Computed properties of HfMoGe2 (P4mm)

HfMoGe2 was derived from TiMoGe2 (P4mm; itself made from TiCu by substitution) by replacing Ti by Hf.

Structure relaxed by PBEsol in a DFT program. Relaxed separately: the machine-learned potential PET-OMAD-S.

Computing times, on virtual CPUs of a shared Intel Xeon (Granite Rapids) server
Method | k-points | One run
PBEsol | 11×11×7 | 52 s on 1 CPU
r2SCAN | 11×11×7 | 76 s on 1 CPU
PET-OMAD-S | n/a | under 1 s on 1 CPU
One run is the wall time to compute the 4-atom cell from scratch, at fixed geometry with those k-points, plus any analysis of its bands, orbitals and charges, which differs between methods.

The plasma energy is the unscreened one, from the bands' slopes on the Fermi surface, which was sampled on a fine grid of its own, and not on the k-mesh. It is not the plasmon's energy, which is shifted by transitions between bands. Among metals that have been measured, Drude fits to optical data mostly come within 10% of such values for simple and noble metals. They are up to about 40% lower for transition metals and their compounds, and lower still for strongly correlated ones. The mean over directions is a root mean square, and can be far from the value in any one direction: here the values in the basal plane and along c differ by a factor of up to 1.8. Spin-orbit coupling can matter with Hf: in tests on metals with 5d elements, it lowered the plasma energy by 5% typically and 17% at most. The resistivity is only the part that phonons cause in a perfect, ordered crystal, by the Boltzmann equation with harmonic phonons and no thermal expansion. In tests, half of 39 compounds measured 1.2 to 2 times PBEsol's, in part from their defects. A third measured more, carbides often several times as much, and a few somewhat less. Spin-orbit coupling is left out, and can matter with Hf: in tests with Ta, W, Re, Ir and Pt, leaving it out put the resistivity 4 to 36% low. The mean over directions is the inverse of the mean conductivity, and is near a polycrystal's value.

Property | PBEsol | PET-OMAD-S
Formation energy (eV/atom) | −0.296 | −0.297
Volume per atom (Å³) | 16.55 | 16.57
Resistivity from phonons at 300 K (mean over directions), in μΩ cm | 18.8 | n/a
Drude plasma energy (mean over directions), in eV | 5.18 | n/a

It has no band gap in PBEsol, and the states at the Fermi level are mainly Mo d and Hf d.

At 0 K, PBEsol finds no imaginary vibration in a supercell of 72 atoms.

data_HfMoGe2
_symmetry_space_group_name_H-M 'P4mm'
_symmetry_Int_Tables_number 99
_cell_length_a 3.46
_cell_length_b 3.46
_cell_length_c 5.532
_cell_angle_alpha 90
_cell_angle_beta 90
_cell_angle_gamma 90
loop_
_atom_site_label
_atom_site_fract_x
_atom_site_fract_y
_atom_site_fract_z
Hf1 0.5 0.5 0.6301
Ge1 0 0 0.8723
Ge2 0.5 0.5 0.1408
Mo1 0 0 0.3568